Relaxed structures: Li2HCl

Biaxial strain was applied to Li2HCl in the (0001) plane. Positive strain is tensile. Indices refer to the conventional cell of the ordered crystal (R-3m). On the cubic axes of the simpler crystal in which H and Cl aren't told apart, (0001) is of the type {111}. The atoms and the rest of the lattice relaxed, so that the only stress is the imposed one.

Li2HCl (R-3m), relaxed in PBEsol (GPAW):
{"group": "R-3m", "cell": {"a": 3.334, "c": 15.981}, "sites": [["Cl", "3a", 0, 0, 0], ["H", "3b", 0, 0, 0.5], ["Li", "6c", 0, 0, 0.2389]]}

Li2HCl (R-3m), relaxed in vdW-DF-cx (VASP):
{"group": "R-3m", "cell": {"a": 3.367, "c": 16.196}, "sites": [["Cl", "3a", 0, 0, 0], ["H", "3b", 0, 0, 0.5], ["Li", "6c", 0, 0, 0.2392]]}

Li2HCl (R-3m), relaxed in SCAN (GPAW):
{"group": "R-3m", "cell": {"a": 3.358, "c": 16.088}, "sites": [["Cl", "3a", 0, 0, 0], ["H", "3b", 0, 0, 0.5], ["Li", "6c", 0, 0, 0.2395]]}

Li2HCl (R-3m), relaxed in WC (SIESTA):
{"group": "R-3m", "cell": {"a": 3.343, "c": 16.087}, "sites": [["Cl", "3a", 0, 0, 0], ["H", "3b", 0, 0, 0.5], ["Li", "6c", 0, 0, 0.2388]]}

Li2HCl (R-3m), +1% biaxial strain in the (0001) plane, relaxed in PBEsol (GPAW):
{"group": "R-3m", "cell": {"a": 3.367, "c": 15.918}, "sites": [["Cl", "3a", 0, 0, 0], ["H", "3b", 0, 0, 0.5], ["Li", "6c", 0, 0, 0.2391]]}

Li2HCl (R-3m), +1% biaxial strain in the (0001) plane, relaxed in vdW-DF-cx (VASP):
{"group": "R-3m", "cell": {"a": 3.401, "c": 16.14}, "sites": [["Cl", "3a", 0, 0, 0], ["H", "3b", 0, 0, 0.5], ["Li", "6c", 0, 0, 0.2394]]}

Li2HCl (R-3m), +1% biaxial strain in the (0001) plane, relaxed in WC (SIESTA):
{"group": "R-3m", "cell": {"a": 3.376, "c": 16.029}, "sites": [["Cl", "3a", 0, 0, 0], ["H", "3b", 0, 0, 0.5], ["Li", "6c", 0, 0, 0.239]]}

Li2HCl (R-3m), +2% biaxial strain in the (0001) plane, relaxed in PBEsol (GPAW):
{"group": "R-3m", "cell": {"a": 3.401, "c": 15.853}, "sites": [["Cl", "3a", 0, 0, 0], ["H", "3b", 0, 0, 0.5], ["Li", "6c", 0, 0, 0.2394]]}

Li2HCl (R-3m), +2% biaxial strain in the (0001) plane, relaxed in vdW-DF-cx (VASP):
{"group": "R-3m", "cell": {"a": 3.434, "c": 16.083}, "sites": [["Cl", "3a", 0, 0, 0], ["H", "3b", 0, 0, 0.5], ["Li", "6c", 0, 0, 0.2397]]}

Li2HCl (R-3m), +2% biaxial strain in the (0001) plane, relaxed in WC (SIESTA):
{"group": "R-3m", "cell": {"a": 3.41, "c": 15.975}, "sites": [["Cl", "3a", 0, 0, 0], ["H", "3b", 0, 0, 0.5], ["Li", "6c", 0, 0, 0.2392]]}

Li2HCl (R-3m), +3% biaxial strain in the (0001) plane, relaxed in PBEsol (GPAW):
{"group": "R-3m", "cell": {"a": 3.434, "c": 15.787}, "sites": [["Cl", "3a", 0, 0, 0], ["H", "3b", 0, 0, 0.5], ["Li", "6c", 0, 0, 0.2396]]}

Li2HCl (R-3m), +3% biaxial strain in the (0001) plane, relaxed in vdW-DF-cx (VASP):
{"group": "R-3m", "cell": {"a": 3.468, "c": 16.025}, "sites": [["Cl", "3a", 0, 0, 0], ["H", "3b", 0, 0, 0.5], ["Li", "6c", 0, 0, 0.2399]]}

Li2HCl (R-3m), +3% biaxial strain in the (0001) plane, relaxed in SCAN (GPAW):
{"group": "R-3m", "cell": {"a": 3.459, "c": 15.936}, "sites": [["Cl", "3a", 0, 0, 0], ["H", "3b", 0, 0, 0.5], ["Li", "6c", 0, 0, 0.2402]]}

Li2HCl (R-3m), +3% biaxial strain in the (0001) plane, relaxed in WC (SIESTA):
{"group": "R-3m", "cell": {"a": 3.443, "c": 15.919}, "sites": [["Cl", "3a", 0, 0, 0], ["H", "3b", 0, 0, 0.5], ["Li", "6c", 0, 0, 0.2394]]}

Li2HCl (R-3m), +3% biaxial strain in the (0001) plane, other dimensions held, relaxed in PBEsol (GPAW):
{"group": "R-3m", "cell": {"a": 3.434, "c": 15.981}, "sites": [["Cl", "3a", 0, 0, 0], ["H", "3b", 0, 0, 0.5], ["Li", "6c", 0, 0, 0.2399]]}

Li2HCl (R-3m), +3% biaxial strain in the (0001) plane, other dimensions held, relaxed in vdW-DF-cx (VASP):
{"group": "R-3m", "cell": {"a": 3.468, "c": 16.195}, "sites": [["Cl", "3a", 0, 0, 0], ["H", "3b", 0, 0, 0.5], ["Li", "6c", 0, 0, 0.2401]]}

Li2HCl (R-3m), +3% biaxial strain in the (0001) plane, other dimensions held, relaxed in WC (SIESTA):
{"group": "R-3m", "cell": {"a": 3.443, "c": 16.088}, "sites": [["Cl", "3a", 0, 0, 0], ["H", "3b", 0, 0, 0.5], ["Li", "6c", 0, 0, 0.2396]]}
